Relaxed structures: CaGe2

Films of CaGe2 with (11-20) faces were cut to different thicknesses. Each has the bulk's composition, and bare surfaces. The in-plane lattice was held at the bulk's, and all atoms relaxed.

The (11-20) surface of CaGe2 (P63mc), 4.0 Å film, relaxed in PBEsol (GPAW):
12
Lattice="10.0425 0 0 0 6.9165 0 0 0 14.9966" pbc="T T F"
Ge 3.9 1.101 6.355
Ge 8.921 5.816 6.355
Ca 7.173 1.201 6.589
Ca 2.151 5.716 6.589
Ge 5.025 3.223 6.966
Ge 0.004 3.694 6.966
Ge 0.004 0.236 8.031
Ge 5.025 6.681 8.031
Ca 2.151 2.258 8.408
Ca 7.173 4.659 8.408
Ge 8.921 2.358 8.642
Ge 3.9 4.559 8.642

The (11-20) surface of CaGe2 (P63mc), 6.0 Å film, relaxed in PBEsol (GPAW):
18
Lattice="10.0425 0 0 0 6.9165 0 0 0 16.9932" pbc="T T F"
Ge 4.066 1.102 6.269
Ge 9.087 5.815 6.269
Ca 7.081 1.078 6.397
Ca 2.06 5.839 6.397
Ge 5.07 3.222 7.02
Ge 0.048 3.694 7.02
Ge 4.88 0.181 8.497
Ca 2.218 2.163 8.497
Ge 8.763 2.189 8.497
Ge 3.742 4.728 8.497
Ca 7.239 4.753 8.497
Ge 9.901 6.736 8.497
Ge 5.07 3.222 9.973
Ge 0.048 3.694 9.973
Ca 7.081 1.078 10.597
Ca 2.06 5.839 10.597
Ge 4.066 1.102 10.725
Ge 9.087 5.815 10.725

The (11-20) surface of CaGe2 (P63mc), 8.0 Å film, relaxed in PBEsol (GPAW):
24
Lattice="10.0425 0 0 0 6.9165 0 0 0 18.9899" pbc="T T F"
Ge 4.159 3.356 6.174
Ge 9.18 3.561 6.174
Ge 4.076 0.948 6.295
Ge 9.098 5.968 6.295
Ca 7.155 1.295 6.387
Ca 2.134 5.621 6.387
Ge 5.116 0.011 8.428
Ge 9.325 2.417 8.377
Ge 4.304 4.499 8.377
Ge 0.095 6.906 8.428
Ca 2.364 2.151 8.603
Ca 7.385 4.765 8.603
Ca 7.385 1.307 10.386
Ca 2.364 5.609 10.386
Ge 4.304 1.041 10.612
Ge 0.095 3.447 10.562
Ge 5.116 3.469 10.562
Ge 9.325 5.876 10.612
Ca 2.134 2.163 12.603
Ca 7.155 4.753 12.603
Ge 9.098 2.51 12.695
Ge 4.076 4.407 12.695
Ge 9.18 0.103 12.816
Ge 4.159 6.814 12.816
